Orthorhombic PdCo2B from first principles

This crystal was derived from FeCo2B (Pnma) by replacing Fe by Pd.

How was it computed?
VASP relaxed the cell in PBEsol, with PBE PAW potentials (B, Co, Pd), a 520 eV cutoff, Gaussian smearing of 0.1 eV. That geometry also served for SCAN (VASP). A copy was also relaxed with the machine-learned potential MACE-MPA-0.

Computing times, on virtual CPUs of a shared server
Method | k-points | One run
PBEsol (VASP) | 7×5×8 | 5.2 min on 8 CPUs
SCAN (VASP) | 7×5×8 | 18 min on 16 CPUs
MACE-MPA-0 | n/a | 1.2 s on 1 CPU
One run is the wall time to compute the 16-atom cell from scratch, at fixed geometry with those k-points, plus any analysis of its bands, orbitals and charges, which differs between methods.

Bulk PdCo2B was computed with parallel spins. At its relaxed geometry under PBEsol, the lower of two antiparallel starts ends about 45 meV per magnetic atom higher, and no other order was tried.

Where are the atoms?
The crystal is orthorhombic (Pnma). Its primitive cell in POSCAR format:
PdCo2B
1.0
5.4633 0 0
0 6.7133 0
0 0 4.4075
B Pd Co
4 4 8
Direct
0.89 0.25 0.0944
0.39 0.25 0.4056
0.11 0.75 0.9056
0.61 0.75 0.5944
0.5313 0.25 0.8696
0.0313 0.25 0.6304
0.4687 0.75 0.1304
0.9687 0.75 0.3696
0.6813 0.0632 0.3584
0.1813 0.4368 0.1416
0.3187 0.5632 0.6416
0.8187 0.9368 0.8584
0.3187 0.9368 0.6416
0.8187 0.5632 0.8584
0.6813 0.4368 0.3584
0.1813 0.0632 0.1416

What does the calculation predict?
Property | Method and value
Formation energy (eV/atom) | PBEsol gives −0.165, MACE-MPA-0 gives −0.130
Spin moment per atom (μB) | PBEsol gives 0.60, SCAN gives 0.73
Volume per atom (Å³) | PBEsol gives 10.10, MACE-MPA-0 gives 10.57
Bulk modulus (GPa) | MACE-MPA-0 gives 211

It has no band gap in PBEsol, and the states at the Fermi level are mainly Co d. In Quantum ESPRESSO, PBEsol gives a spin moment per atom of 0.65 μB.

What is known of its stability?
At 0 K, MACE-MPA-0 finds no imaginary vibration in a supercell of 32 atoms.